Relaxed structures: Ga3Al5As8

Biaxial strain was applied to Ga3Al5As8 in the (11-20) plane. Positive strain is tensile. The atoms and the rest of the lattice relaxed, so that the only stress is the imposed one.

Ga3Al5As8 (P3m1), relaxed in r2SCAN (VASP):
{"group": "P3m1", "cell": {"a": 4.001, "c": 26.345}, "sites": [["Al", "1b", "1/3", "2/3", 0.4993], ["Al", "1b", "1/3", "2/3", 0.7494], ["Al", "1c", "2/3", "1/3", 0.3744], ["Al", "1c", "2/3", "1/3", 0.6244], ["Al", "1c", "2/3", "1/3", 0.8744], ["As", "1b", "1/3", "2/3", 0.1556], ["As", "1b", "1/3", "2/3", 0.4058], ["As", "1b", "1/3", "2/3", 0.6558], ["As", "1b", "1/3", "2/3", 0.9056], ["As", "1c", "2/3", "1/3", 0.0306], ["As", "1c", "2/3", "1/3", 0.2808], ["As", "1c", "2/3", "1/3", 0.5308], ["As", "1c", "2/3", "1/3", 0.7808], ["Ga", "1b", "1/3", "2/3", 0.249], ["Ga", "1b", "1/3", "2/3", 0.9991], ["Ga", "1c", "2/3", "1/3", 0.1242]]}

Ga3Al5As8 (P3m1), relaxed in PBE (GPAW):
{"group": "P3m1", "cell": {"a": 4.055, "c": 26.665}, "sites": [["Al", "1b", "1/3", "2/3", 0.4998], ["Al", "1b", "1/3", "2/3", 0.749], ["Al", "1c", "2/3", "1/3", 0.3753], ["Al", "1c", "2/3", "1/3", 0.6244], ["Al", "1c", "2/3", "1/3", 0.8736], ["As", "1b", "1/3", "2/3", 0.1559], ["As", "1b", "1/3", "2/3", 0.4064], ["As", "1b", "1/3", "2/3", 0.6555], ["As", "1b", "1/3", "2/3", 0.9045], ["As", "1c", "2/3", "1/3", 0.0303], ["As", "1c", "2/3", "1/3", 0.2818], ["As", "1c", "2/3", "1/3", 0.5309], ["As", "1c", "2/3", "1/3", 0.7801], ["Ga", "1b", "1/3", "2/3", 0.2498], ["Ga", "1b", "1/3", "2/3", 0.9985], ["Ga", "1c", "2/3", "1/3", 0.1242]]}

Ga3Al5As8 (P3m1), relaxed in LDA (CP2K):
{"group": "P3m1", "cell": {"a": 3.969, "c": 26.121}, "sites": [["Al", "1b", "1/3", "2/3", 0.4993], ["Al", "1b", "1/3", "2/3", 0.7494], ["Al", "1c", "2/3", "1/3", 0.3744], ["Al", "1c", "2/3", "1/3", 0.6244], ["Al", "1c", "2/3", "1/3", 0.8745], ["As", "1b", "1/3", "2/3", 0.1555], ["As", "1b", "1/3", "2/3", 0.4057], ["As", "1b", "1/3", "2/3", 0.6558], ["As", "1b", "1/3", "2/3", 0.9056], ["As", "1c", "2/3", "1/3", 0.0306], ["As", "1c", "2/3", "1/3", 0.2807], ["As", "1c", "2/3", "1/3", 0.5308], ["As", "1c", "2/3", "1/3", 0.7809], ["Ga", "1b", "1/3", "2/3", 0.249], ["Ga", "1b", "1/3", "2/3", 0.9992], ["Ga", "1c", "2/3", "1/3", 0.1242]]}

Ga3Al5As8 (P3m1), -2.4% biaxial strain in the (11-20) plane, relaxed in r2SCAN (VASP):
{"group": "Cm", "cell": {"a": 6.764, "b": 4.065, "c": 25.713, "beta": 90.0}, "sites": [["Al", "2a", 0.165, 0.5, 0.3749], ["Al", "2a", 0.165, 0.5, 0.8748], ["Al", "2a", 0.1652, 0.5, 0.6248], ["Al", "2a", 0.335, 0, 0.4997], ["Al", "2a", 0.3352, 0, 0.7497], ["As", "2a", 0.1727, 0.5, 0.2805], ["As", "2a", 0.173, 0.5, 0.0302], ["As", "2a", 0.1733, 0.5, 0.5305], ["As", "2a", 0.1736, 0.5, 0.7804], ["As", "2a", 0.3266, 0, 0.4054], ["As", "2a", 0.3266, 0, 0.9051], ["As", "2a", 0.3268, 0, 0.6555], ["As", "2a", 0.3271, 0, 0.1552], ["Ga", "2a", 0.1649, 0.5, 0.1245], ["Ga", "2a", 0.3348, 0, 0.2494], ["Ga", "2a", 0.3352, 0, 0.9994]]}

Ga3Al5As8 (P3m1), -2.4% biaxial strain in the (11-20) plane, relaxed in PBE (GPAW):
{"group": "Cm", "cell": {"a": 6.854, "b": 4.122, "c": 26.025, "beta": 90.0}, "sites": [["Al", "2a", 0.1645, 0.5, 0.8739], ["Al", "2a", 0.1646, 0.5, 0.3758], ["Al", "2a", 0.1647, 0.5, 0.6248], ["Al", "2a", 0.3354, 0, 0.5002], ["Al", "2a", 0.3356, 0, 0.7493], ["As", "2a", 0.1731, 0.5, 0.2816], ["As", "2a", 0.1733, 0.5, 0.0299], ["As", "2a", 0.1737, 0.5, 0.5306], ["As", "2a", 0.1739, 0.5, 0.7797], ["As", "2a", 0.3262, 0, 0.904], ["As", "2a", 0.3263, 0, 0.406], ["As", "2a", 0.3264, 0, 0.6551], ["As", "2a", 0.3269, 0, 0.1556], ["Ga", "2a", 0.1648, 0.5, 0.1246], ["Ga", "2a", 0.3352, 0, 0.2502], ["Ga", "2a", 0.3354, 0, 0.9987]]}

Ga3Al5As8 (P3m1), -2.4% biaxial strain in the (11-20) plane, relaxed in LDA (CP2K):
{"group": "Cm", "cell": {"a": 6.71, "b": 4.036, "c": 25.495, "beta": 90.0}, "sites": [["Al", "2a", 0.1644, 0.5, 0.8748], ["Al", "2a", 0.1646, 0.5, 0.3749], ["Al", "2a", 0.1647, 0.5, 0.6248], ["Al", "2a", 0.3354, 0, 0.4998], ["Al", "2a", 0.3357, 0, 0.7498], ["As", "2a", 0.1731, 0.5, 0.2805], ["As", "2a", 0.1735, 0.5, 0.0302], ["As", "2a", 0.1739, 0.5, 0.5304], ["As", "2a", 0.1742, 0.5, 0.7804], ["As", "2a", 0.3259, 0, 0.905], ["As", "2a", 0.3261, 0, 0.4054], ["As", "2a", 0.3262, 0, 0.6554], ["As", "2a", 0.3269, 0, 0.1552], ["Ga", "2a", 0.1649, 0.5, 0.1245], ["Ga", "2a", 0.3351, 0, 0.2495], ["Ga", "2a", 0.3355, 0, 0.9994]]}

Ga3Al5As8 (P3m1), -1.2% biaxial strain in the (11-20) plane, relaxed in r2SCAN (VASP):
{"group": "Cm", "cell": {"a": 6.847, "b": 4.031, "c": 26.029, "beta": 90.0}, "sites": [["Al", "2a", 0.1661, 0.5, 0.3746], ["Al", "2a", 0.1661, 0.5, 0.8746], ["Al", "2a", 0.1661, 0.5, 0.6245], ["Al", "2a", 0.3339, 0, 0.4995], ["Al", "2a", 0.334, 0, 0.7495], ["As", "2a", 0.1692, 0.5, 0.2807], ["As", "2a", 0.1693, 0.5, 0.0305], ["As", "2a", 0.1696, 0.5, 0.5306], ["As", "2a", 0.1697, 0.5, 0.7806], ["As", "2a", 0.3304, 0, 0.4056], ["As", "2a", 0.3305, 0, 0.9054], ["As", "2a", 0.3305, 0, 0.6556], ["As", "2a", 0.3308, 0, 0.1554], ["Ga", "2a", 0.1662, 0.5, 0.1243], ["Ga", "2a", 0.3338, 0, 0.2492], ["Ga", "2a", 0.3339, 0, 0.9993]]}

Ga3Al5As8 (P3m1), -1.2% biaxial strain in the (11-20) plane, relaxed in PBE (GPAW):
{"group": "Cm", "cell": {"a": 6.939, "b": 4.086, "c": 26.345, "beta": 90.0}, "sites": [["Al", "2a", 0.1659, 0.5, 0.3755], ["Al", "2a", 0.1659, 0.5, 0.8738], ["Al", "2a", 0.166, 0.5, 0.6246], ["Al", "2a", 0.334, 0, 0.5], ["Al", "2a", 0.3341, 0, 0.7491], ["As", "2a", 0.1695, 0.5, 0.2817], ["As", "2a", 0.1695, 0.5, 0.0301], ["As", "2a", 0.1697, 0.5, 0.5308], ["As", "2a", 0.1697, 0.5, 0.7799], ["As", "2a", 0.3303, 0, 0.4062], ["As", "2a", 0.3303, 0, 0.9043], ["As", "2a", 0.3304, 0, 0.6553], ["As", "2a", 0.3306, 0, 0.1558], ["Ga", "2a", 0.1661, 0.5, 0.1244], ["Ga", "2a", 0.334, 0, 0.25], ["Ga", "2a", 0.334, 0, 0.9986]]}

Ga3Al5As8 (P3m1), -1.2% biaxial strain in the (11-20) plane, relaxed in LDA (CP2K):
{"group": "Cm", "cell": {"a": 6.792, "b": 4.0, "c": 25.808, "beta": 90.0}, "sites": [["Al", "2a", 0.1659, 0.5, 0.8747], ["Al", "2a", 0.1659, 0.5, 0.3746], ["Al", "2a", 0.166, 0.5, 0.6246], ["Al", "2a", 0.3341, 0, 0.4996], ["Al", "2a", 0.3342, 0, 0.7496], ["As", "2a", 0.1694, 0.5, 0.2806], ["As", "2a", 0.1695, 0.5, 0.0304], ["As", "2a", 0.1698, 0.5, 0.5306], ["As", "2a", 0.1699, 0.5, 0.7807], ["As", "2a", 0.3302, 0, 0.9053], ["As", "2a", 0.3302, 0, 0.4056], ["As", "2a", 0.3303, 0, 0.6556], ["As", "2a", 0.3306, 0, 0.1553], ["Ga", "2a", 0.1661, 0.5, 0.1243], ["Ga", "2a", 0.3339, 0, 0.2492], ["Ga", "2a", 0.334, 0, 0.9993]]}

Ga3Al5As8 (P3m1), +1.2% biaxial strain in the (11-20) plane, relaxed in r2SCAN (VASP):
{"group": "Cm", "cell": {"a": 7.013, "b": 3.975, "c": 26.662, "beta": 90.0}, "sites": [["Al", "2a", 0.1672, 0.5, 0.2508], ["Al", "2a", 0.1672, 0.5, 0.5008], ["Al", "2a", 0.333, 0, 0.1257], ["Al", "2a", 0.3331, 0, 0.6257], ["Al", "2a", 0.3333, 0, 0.3758], ["As", "2a", 0.1644, 0.5, 0.0943], ["As", "2a", 0.1645, 0.5, 0.5941], ["As", "2a", 0.1647, 0.5, 0.3441], ["As", "2a", 0.1648, 0.5, 0.8443], ["As", "2a", 0.3348, 0, 0.9692], ["As", "2a", 0.3351, 0, 0.7191], ["As", "2a", 0.3358, 0, 0.219], ["As", "2a", 0.3359, 0, 0.4691], ["Ga", "2a", 0.1662, 0.5, 0.001], ["Ga", "2a", 0.1666, 0.5, 0.7511], ["Ga", "2a", 0.3333, 0, 0.8759]]}

Ga3Al5As8 (P3m1), +1.2% biaxial strain in the (11-20) plane, relaxed in PBE (GPAW):
{"group": "Cm", "cell": {"a": 7.107, "b": 4.028, "c": 26.985, "beta": 90.0}, "sites": [["Al", "2a", 0.167, 0.5, 0.5003], ["Al", "2a", 0.1671, 0.5, 0.2512], ["Al", "2a", 0.3329, 0, 0.6248], ["Al", "2a", 0.333, 0, 0.1265], ["Al", "2a", 0.333, 0, 0.3758], ["As", "2a", 0.1643, 0.5, 0.5935], ["As", "2a", 0.1644, 0.5, 0.0954], ["As", "2a", 0.1644, 0.5, 0.3443], ["As", "2a", 0.1645, 0.5, 0.8439], ["As", "2a", 0.3355, 0, 0.9696], ["As", "2a", 0.3355, 0, 0.718], ["As", "2a", 0.3356, 0, 0.4689], ["As", "2a", 0.3357, 0, 0.2198], ["Ga", "2a", 0.167, 0.5, 0.7503], ["Ga", "2a", 0.167, 0.5, 0.0017], ["Ga", "2a", 0.333, 0, 0.8759]]}

Ga3Al5As8 (P3m1), +1.2% biaxial strain in the (11-20) plane, relaxed in LDA (CP2K):
{"group": "Cm", "cell": {"a": 6.957, "b": 3.942, "c": 26.435, "beta": 90.0}, "sites": [["Al", "2a", 0.1671, 0.5, 0.5008], ["Al", "2a", 0.1671, 0.5, 0.2507], ["Al", "2a", 0.333, 0, 0.6258], ["Al", "2a", 0.333, 0, 0.1256], ["Al", "2a", 0.333, 0, 0.3758], ["As", "2a", 0.1643, 0.5, 0.5941], ["As", "2a", 0.1643, 0.5, 0.0942], ["As", "2a", 0.1644, 0.5, 0.344], ["As", "2a", 0.1645, 0.5, 0.8444], ["As", "2a", 0.3355, 0, 0.7192], ["As", "2a", 0.3355, 0, 0.9692], ["As", "2a", 0.3357, 0, 0.4691], ["As", "2a", 0.3358, 0, 0.2189], ["Ga", "2a", 0.167, 0.5, 0.7512], ["Ga", "2a", 0.167, 0.5, 0.0009], ["Ga", "2a", 0.333, 0, 0.876]]}

Ga3Al5As8 (P3m1), +2.4% biaxial strain in the (11-20) plane, relaxed in r2SCAN (VASP):
{"group": "Cm", "cell": {"a": 7.097, "b": 3.953, "c": 26.978, "beta": 90.0}, "sites": [["Al", "2a", 0.1672, 0.5, 0.5009], ["Al", "2a", 0.1673, 0.5, 0.2509], ["Al", "2a", 0.3328, 0, 0.6258], ["Al", "2a", 0.333, 0, 0.1259], ["Al", "2a", 0.3331, 0, 0.3759], ["As", "2a", 0.1626, 0.5, 0.5939], ["As", "2a", 0.1627, 0.5, 0.0942], ["As", "2a", 0.1629, 0.5, 0.344], ["As", "2a", 0.1634, 0.5, 0.8442], ["As", "2a", 0.3366, 0, 0.9692], ["As", "2a", 0.3366, 0, 0.7189], ["As", "2a", 0.3374, 0, 0.469], ["As", "2a", 0.3376, 0, 0.219], ["Ga", "2a", 0.1667, 0.5, 0.0011], ["Ga", "2a", 0.1667, 0.5, 0.7511], ["Ga", "2a", 0.3333, 0, 0.8761]]}

Ga3Al5As8 (P3m1), +2.4% biaxial strain in the (11-20) plane, relaxed in PBE (GPAW):
{"group": "Cm", "cell": {"a": 7.192, "b": 4.005, "c": 27.305, "beta": 90.0}, "sites": [["Al", "2a", 0.1673, 0.5, 0.5004], ["Al", "2a", 0.1674, 0.5, 0.2513], ["Al", "2a", 0.3326, 0, 0.6249], ["Al", "2a", 0.3327, 0, 0.3759], ["Al", "2a", 0.3327, 0, 0.1267], ["As", "2a", 0.1625, 0.5, 0.5933], ["As", "2a", 0.1626, 0.5, 0.3442], ["As", "2a", 0.1626, 0.5, 0.0953], ["As", "2a", 0.1628, 0.5, 0.8438], ["As", "2a", 0.3372, 0, 0.9695], ["As", "2a", 0.3372, 0, 0.7179], ["As", "2a", 0.3374, 0, 0.4688], ["As", "2a", 0.3376, 0, 0.2197], ["Ga", "2a", 0.1673, 0.5, 0.0018], ["Ga", "2a", 0.1673, 0.5, 0.7504], ["Ga", "2a", 0.3327, 0, 0.876]]}

Ga3Al5As8 (P3m1), +2.4% biaxial strain in the (11-20) plane, relaxed in LDA (CP2K):
{"group": "Cm", "cell": {"a": 7.04, "b": 3.919, "c": 26.749, "beta": 90.0}, "sites": [["Al", "2a", 0.1672, 0.5, 0.5009], ["Al", "2a", 0.1673, 0.5, 0.2508], ["Al", "2a", 0.3327, 0, 0.6259], ["Al", "2a", 0.3328, 0, 0.3759], ["Al", "2a", 0.3329, 0, 0.1257], ["As", "2a", 0.1624, 0.5, 0.594], ["As", "2a", 0.1625, 0.5, 0.0941], ["As", "2a", 0.1625, 0.5, 0.3439], ["As", "2a", 0.1628, 0.5, 0.8443], ["As", "2a", 0.3372, 0, 0.7191], ["As", "2a", 0.3372, 0, 0.9691], ["As", "2a", 0.3376, 0, 0.469], ["As", "2a", 0.3377, 0, 0.2188], ["Ga", "2a", 0.1671, 0.5, 0.7513], ["Ga", "2a", 0.1671, 0.5, 0.0011], ["Ga", "2a", 0.3329, 0, 0.8761]]}

Ga3Al5As8 (P3m1), +2.4% biaxial strain in the (11-20) plane, other dimensions held, relaxed in r2SCAN (VASP):
{"group": "Cm", "cell": {"a": 7.097, "b": 4.001, "c": 26.978, "beta": 90.0}, "sites": [["Al", "2a", 0.167, 0.5, 0.5008], ["Al", "2a", 0.1671, 0.5, 0.2508], ["Al", "2a", 0.3329, 0, 0.6256], ["Al", "2a", 0.3331, 0, 0.1258], ["Al", "2a", 0.3331, 0, 0.3758], ["As", "2a", 0.1639, 0.5, 0.594], ["As", "2a", 0.1641, 0.5, 0.0944], ["As", "2a", 0.1641, 0.5, 0.3441], ["As", "2a", 0.1645, 0.5, 0.8442], ["As", "2a", 0.3355, 0, 0.9693], ["As", "2a", 0.3356, 0, 0.719], ["As", "2a", 0.336, 0, 0.4691], ["As", "2a", 0.3361, 0, 0.2191], ["Ga", "2a", 0.1667, 0.5, 0.0011], ["Ga", "2a", 0.1669, 0.5, 0.751], ["Ga", "2a", 0.3333, 0, 0.876]]}

Ga3Al5As8 (P3m1), +2.4% biaxial strain in the (11-20) plane, other dimensions held, relaxed in PBE (GPAW):
{"group": "Cm", "cell": {"a": 7.192, "b": 4.055, "c": 27.305, "beta": 90.0}, "sites": [["Al", "2a", 0.1671, 0.5, 0.5003], ["Al", "2a", 0.1672, 0.5, 0.2513], ["Al", "2a", 0.3328, 0, 0.6248], ["Al", "2a", 0.3329, 0, 0.3758], ["Al", "2a", 0.3329, 0, 0.1266], ["As", "2a", 0.1639, 0.5, 0.5934], ["As", "2a", 0.164, 0.5, 0.3444], ["As", "2a", 0.164, 0.5, 0.0955], ["As", "2a", 0.1641, 0.5, 0.8439], ["As", "2a", 0.3359, 0, 0.9696], ["As", "2a", 0.3359, 0, 0.7179], ["As", "2a", 0.336, 0, 0.4689], ["As", "2a", 0.3361, 0, 0.2198], ["Ga", "2a", 0.1671, 0.5, 0.0017], ["Ga", "2a", 0.1672, 0.5, 0.7502], ["Ga", "2a", 0.3329, 0, 0.8759]]}

Ga3Al5As8 (P3m1), +2.4% biaxial strain in the (11-20) plane, other dimensions held, relaxed in LDA (CP2K):
{"group": "Cm", "cell": {"a": 7.04, "b": 3.969, "c": 26.749, "beta": 90.0}, "sites": [["Al", "2a", 0.1671, 0.5, 0.5008], ["Al", "2a", 0.1671, 0.5, 0.2507], ["Al", "2a", 0.3329, 0, 0.6258], ["Al", "2a", 0.333, 0, 0.3758], ["Al", "2a", 0.333, 0, 0.1256], ["As", "2a", 0.1639, 0.5, 0.5941], ["As", "2a", 0.164, 0.5, 0.344], ["As", "2a", 0.164, 0.5, 0.0942], ["As", "2a", 0.1642, 0.5, 0.8444], ["As", "2a", 0.3359, 0, 0.7192], ["As", "2a", 0.3359, 0, 0.9692], ["As", "2a", 0.3361, 0, 0.4691], ["As", "2a", 0.3362, 0, 0.219], ["Ga", "2a", 0.167, 0.5, 0.7512], ["Ga", "2a", 0.167, 0.5, 0.001], ["Ga", "2a", 0.333, 0, 0.876]]}
